Relaxed structures: In4AlAs4Sb

One point defect at a time was put into In4AlAs4Sb: Al-on-As antisite (next to 4 In); In-on-As antisite (next to 4 In); As interstitial. The perfect cell has 30 atoms. Its lattice was held, and the atoms relaxed.

In4AlAs4Sb (I-4m2), relaxed in r2SCAN:
{"group": "I-4m2", "cell": {"a": 4.321, "c": 30.515}, "sites": [["Al", "2c", 0, 0.5, 0.25], ["As", "4e", 0, 0, 0.2079], ["As", "4e", 0, 0, 0.3926], ["In", "4f", 0, 0.5, 0.0573], ["In", "4f", 0, 0.5, 0.6574], ["Sb", "2a", 0, 0, 0]]}

In4AlAs4Sb (I-4m2), relaxed in PBEsol:
{"group": "I-4m2", "cell": {"a": 4.311, "c": 30.349}, "sites": [["Al", "2c", 0, 0.5, 0.25], ["As", "4e", 0, 0, 0.2078], ["As", "4e", 0, 0, 0.3927], ["In", "4f", 0, 0.5, 0.0573], ["In", "4f", 0, 0.5, 0.6574], ["Sb", "2a", 0, 0, 0]]}

In4AlAs4Sb (I-4m2), relaxed in r2SCAN+rVV10:
{"group": "I-4m2", "cell": {"a": 4.304, "c": 30.372}, "sites": [["Al", "2c", 0, 0.5, 0.25], ["As", "4e", 0, 0, 0.2079], ["As", "4e", 0, 0, 0.3926], ["In", "4f", 0, 0.5, 0.0573], ["In", "4f", 0, 0.5, 0.6574], ["Sb", "2a", 0, 0, 0]]}

A neutral Al-on-As antisite (next to 4 In) in In4AlAs4Sb (I-4m2), 30-atom cell, relaxed in r2SCAN:
30
Lattice="4.3211 4.3211 0 8.6423 -4.3211 0 -2.1606 -2.1606 -15.2574" pbc="T T T"
In 4.313 -2.187 -13.489
In 8.642 -2.161 -13.52
In 0.008 -2.134 -13.489
As 4.32 -4.346 -11.972
As 8.644 -4.296 -11.972
Al 4.321 0 -12.006
In 6.482 -4.321 -10.44
In 2.183 -0.001 -10.425
In 6.459 0.001 -10.425
As 2.161 -2.161 -8.869
As 6.494 -2.172 -8.888
As 10.791 -2.149 -8.888
Al 4.328 -2.16 -7.621
Al 8.642 -2.161 -7.61
Al 4.314 2.16 -7.621
As 0.008 -0.002 -6.335
As 4.321 0 -6.348
As 8.634 0.002 -6.335
In 2.171 -0.01 -4.815
In 6.471 0.01 -4.815
In 10.803 0 -4.825
As 6.462 -2.16 -3.299
As 2.18 2.16 -3.299
As 6.482 2.161 -3.282
In 4.316 -2.179 -1.759
In 8.642 -2.161 -1.825
In 4.326 2.179 -1.759
Sb 8.66 -4.282 -0.013
Sb 4.321 0 -0.016
Sb 8.625 -0.039 -0.013

A neutral Al-on-As antisite (next to 4 In) in In4AlAs4Sb (I-4m2), 30-atom cell, relaxed in PBEsol:
30
Lattice="4.3109 4.3109 0 8.6217 -4.3109 0 -2.1554 -2.1554 -15.1747" pbc="T T T"
In 8.622 -2.155 -13.452
In 4.299 -2.186 -13.411
In 0.012 -2.124 -13.411
As 4.305 -4.339 -11.909
As 8.628 -4.283 -11.909
Al 4.311 0 -11.943
In 6.466 -4.311 -10.391
In 2.176 -0.002 -10.371
In 6.445 0.002 -10.371
As 2.155 -2.155 -8.828
As 6.478 -2.167 -8.849
As 10.766 -2.144 -8.849
Al 4.319 -2.155 -7.582
Al 8.622 -2.155 -7.57
Al 4.303 2.155 -7.582
As 0.01 -0.002 -6.299
As 4.311 0 -6.314
As 8.612 0.002 -6.299
In 2.168 -0.011 -4.787
In 6.454 0.011 -4.787
In 10.777 0 -4.798
As 6.444 -2.155 -3.278
As 2.177 2.155 -3.278
As 6.466 2.155 -3.259
In 8.622 -2.155 -1.817
In 4.305 -2.177 -1.743
In 4.317 2.177 -1.743
Sb 8.645 -4.268 -0.008
Sb 4.311 0 -0.012
Sb 8.599 -0.042 -0.008

A neutral Al-on-As antisite (next to 4 In) in In4AlAs4Sb (I-4m2), 30-atom cell, relaxed in r2SCAN+rVV10:
30
Lattice="4.3044 4.3044 0 8.6089 -4.3044 0 -2.1522 -2.1522 -15.1858" pbc="T T T"
In 8.609 -2.152 -13.455
In 4.298 -2.188 -13.424
In 0.007 -2.117 -13.424
Al 4.304 0 -11.96
As 4.301 -4.333 -11.911
As 8.612 -4.276 -11.911
In 6.457 -4.304 -10.39
In 2.181 -0.002 -10.379
In 6.428 0.002 -10.379
As 2.152 -2.152 -8.828
As 6.469 -2.162 -8.848
As 10.749 -2.142 -8.848
Al 4.312 -2.153 -7.586
Al 8.609 -2.152 -7.575
Al 4.297 2.153 -7.586
As 0.008 -0.001 -6.305
As 4.304 0 -6.321
As 8.601 0.001 -6.305
In 2.164 -0.01 -4.793
In 6.445 0.01 -4.793
In 10.761 0 -4.801
As 6.434 -2.151 -3.283
As 2.175 2.151 -3.283
As 6.457 2.152 -3.266
In 8.609 -2.152 -1.822
In 4.297 -2.171 -1.747
In 4.312 2.171 -1.747
Sb 8.626 -4.262 -0.013
Sb 4.304 0 -0.012
Sb 8.592 -0.042 -0.013

A neutral In-on-As antisite (next to 4 In) in In4AlAs4Sb (I-4m2), 30-atom cell, relaxed in r2SCAN:
30
Lattice="4.3211 4.3211 0 8.6423 -4.3211 0 -2.1606 -2.1606 -15.2574" pbc="T T T"
In 4.314 -2.275 -13.574
In 0.007 -2.046 -13.574
In 8.642 -2.161 -13.513
As 4.324 -4.354 -11.966
As 8.639 -4.289 -11.966
In 4.321 0 -12.035
In 6.482 -4.321 -10.438
In 2.123 0 -10.361
In 6.519 0 -10.361
As 6.499 -2.187 -8.863
As 10.785 -2.134 -8.863
As 2.161 -2.161 -8.827
Al 4.334 -2.158 -7.597
Al 8.642 -2.161 -7.585
Al 4.309 2.158 -7.597
As 0.009 -0.003 -6.323
As 4.321 0 -6.341
As 8.633 0.003 -6.323
In 2.175 -0.009 -4.813
In 6.467 0.009 -4.813
In 10.803 0 -4.818
As 6.457 -2.158 -3.304
As 2.186 2.158 -3.304
As 6.482 2.161 -3.296
In 4.305 -2.192 -1.773
In 8.642 -2.161 -1.845
In 4.337 2.192 -1.773
Sb 4.321 0 -0.064
Sb 8.633 -4.274 -0.033
Sb 8.652 -0.047 -0.033

A neutral In-on-As antisite (next to 4 In) in In4AlAs4Sb (I-4m2), 30-atom cell, relaxed in PBEsol:
30
Lattice="4.3109 4.3109 0 8.6217 -4.3109 0 -2.1554 -2.1554 -15.1747" pbc="T T T"
In 4.301 -2.273 -13.493
In 0.009 -2.038 -13.493
In 8.622 -2.155 -13.443
In 4.311 0 -11.97
As 4.311 -4.346 -11.901
As 8.622 -4.276 -11.901
In 6.466 -4.311 -10.388
In 2.119 -0.001 -10.309
In 6.503 0.001 -10.309
As 2.155 -2.155 -8.787
As 6.483 -2.182 -8.824
As 10.76 -2.129 -8.824
Al 4.325 -2.153 -7.559
Al 4.297 2.153 -7.559
Al 8.622 -2.155 -7.546
As 0.011 -0.003 -6.288
As 4.311 0 -6.308
As 8.611 0.003 -6.288
In 2.171 -0.011 -4.786
In 6.45 0.011 -4.786
In 10.777 0 -4.792
As 6.439 -2.153 -3.284
As 2.183 2.153 -3.284
As 6.466 2.155 -3.272
In 4.295 -2.188 -1.758
In 8.622 -2.155 -1.837
In 4.327 2.188 -1.758
Sb 4.311 0 -0.057
Sb 8.616 -4.26 -0.028
Sb 8.627 -0.051 -0.028

A neutral In-on-As antisite (next to 4 In) in In4AlAs4Sb (I-4m2), 30-atom cell, relaxed in r2SCAN+rVV10:
30
Lattice="4.3044 4.3044 0 8.6089 -4.3044 0 -2.1522 -2.1522 -15.1858" pbc="T T T"
In 4.294 -2.27 -13.505
In 0.011 -2.035 -13.505
In 8.609 -2.152 -13.45
In 4.304 0 -11.981
As 4.307 -4.34 -11.907
As 8.606 -4.269 -11.907
In 6.457 -4.304 -10.39
In 2.117 -0.002 -10.316
In 6.491 0.002 -10.316
As 2.152 -2.152 -8.787
As 6.474 -2.177 -8.824
As 10.744 -2.127 -8.824
Al 8.609 -2.152 -7.55
Al 4.318 -2.15 -7.563
Al 4.291 2.15 -7.563
As 0.01 -0.003 -6.294
As 4.304 0 -6.313
As 8.599 0.003 -6.294
In 2.167 -0.008 -4.791
In 6.441 0.008 -4.791
In 10.761 0 -4.796
As 6.43 -2.15 -3.287
As 2.179 2.15 -3.287
As 6.457 2.152 -3.281
In 4.287 -2.186 -1.763
In 8.609 -2.152 -1.837
In 4.322 2.186 -1.763
Sb 4.304 0 -0.063
Sb 8.602 -4.256 -0.029
Sb 8.616 -0.049 -0.029

A neutral As interstitial in In4AlAs4Sb (I-4m2), 30-atom cell, relaxed in r2SCAN:
31
Lattice="4.3211 4.3211 0 8.6423 -4.3211 0 -2.1606 -2.1606 -15.2574" pbc="T T T"
Sb 10.671 -2.091 -14.946
In 4.029 -2.187 -13.586
In 8.375 -2.201 -13.367
In -0.157 -2.013 -13.122
As 4.234 -4.309 -11.95
As 4.309 -0.072 -11.921
As 8.645 -4.197 -11.698
In 6.37 -4.378 -10.385
In 6.441 -0.074 -10.386
In 2.25 -0.048 -10.324
As 2.14 -2.235 -8.872
As 6.453 -2.228 -8.867
As 2.171 2.109 -8.858
Al 8.643 -2.275 -7.659
Al 4.294 -2.243 -7.636
Al 4.326 2.106 -7.617
As -0.022 -0.076 -6.356
As 4.327 -0.077 -6.411
As 8.687 -0.121 -6.443
In 6.532 -0.227 -4.979
In 2.171 -0.091 -4.921
In 10.777 -0.086 -4.838
As 6.613 1.97 -3.603
As 6.504 -2.27 -3.294
As 2.105 2.047 -3.347
In 4.417 1.853 -2.188
In 4.282 -2.3 -1.834
In 8.653 -2.323 -1.731
As 5.772 2.352 -0.053
Sb 3.874 -0.125 -0.033
Sb 8.476 -0.117 -0.006

A neutral As interstitial in In4AlAs4Sb (I-4m2), 30-atom cell, relaxed in PBEsol:
31
Lattice="4.3109 4.3109 0 8.6217 -4.3109 0 -2.1554 -2.1554 -15.1747" pbc="T T T"
Sb 10.619 -2.248 -15.015
In 4.037 -2.257 -13.44
In 8.383 -2.22 -13.325
In -0.225 -2.038 -13.121
As 4.231 -4.361 -11.856
As 4.285 -0.079 -11.875
As 8.614 -4.226 -11.671
In 6.372 -4.367 -10.316
In 2.233 -0.053 -10.279
In 6.399 -0.075 -10.325
As 2.129 -2.226 -8.829
As 6.428 -2.219 -8.812
As 2.152 2.101 -8.812
Al 8.61 -2.256 -7.61
Al 4.272 -2.233 -7.585
Al 4.308 2.114 -7.579
As 4.321 -0.061 -6.385
As 8.66 -0.108 -6.389
As -0.036 -0.061 -6.319
In 6.502 -0.188 -4.933
In 2.168 -0.044 -4.913
In 10.747 -0.058 -4.793
As 6.574 2.028 -3.582
As 6.485 -2.232 -3.261
As 2.101 2.064 -3.319
In 4.407 1.944 -2.125
In 4.255 -2.255 -1.83
In 8.636 -2.306 -1.708
Sb 3.924 -0.084 -0.012
Sb 8.44 -0.093 -0.002
As 5.937 2.233 -0.011

A neutral As interstitial in In4AlAs4Sb (I-4m2), 30-atom cell, relaxed in r2SCAN+rVV10:
31
Lattice="4.3044 4.3044 0 8.6089 -4.3044 0 -2.1522 -2.1522 -15.1858" pbc="T T T"
Sb 10.606 -2.111 -14.886
In 3.984 -2.187 -13.526
In 8.318 -2.194 -13.303
In -0.184 -1.997 -13.055
As 4.22 -4.292 -11.896
As 4.3 -0.074 -11.877
As 8.616 -4.173 -11.637
In 6.345 -4.363 -10.336
In 2.255 -0.05 -10.279
In 6.418 -0.075 -10.338
As 2.133 -2.226 -8.832
As 6.429 -2.22 -8.823
As 2.167 2.099 -8.817
Al 8.612 -2.27 -7.626
Al 4.277 -2.232 -7.598
Al 4.312 2.102 -7.579
As 4.313 -0.073 -6.38
As 8.658 -0.121 -6.417
As -0.022 -0.074 -6.321
In 6.511 -0.229 -4.956
In 2.166 -0.083 -4.894
In 10.733 -0.081 -4.811
As 6.609 1.965 -3.591
As 6.495 -2.258 -3.272
As 2.102 2.045 -3.326
In 4.416 1.85 -2.19
In 4.283 -2.283 -1.821
In 8.633 -2.323 -1.709
As 5.764 2.331 -0.05
Sb 3.83 -0.114 -0.041
Sb 8.422 -0.116 -0.007
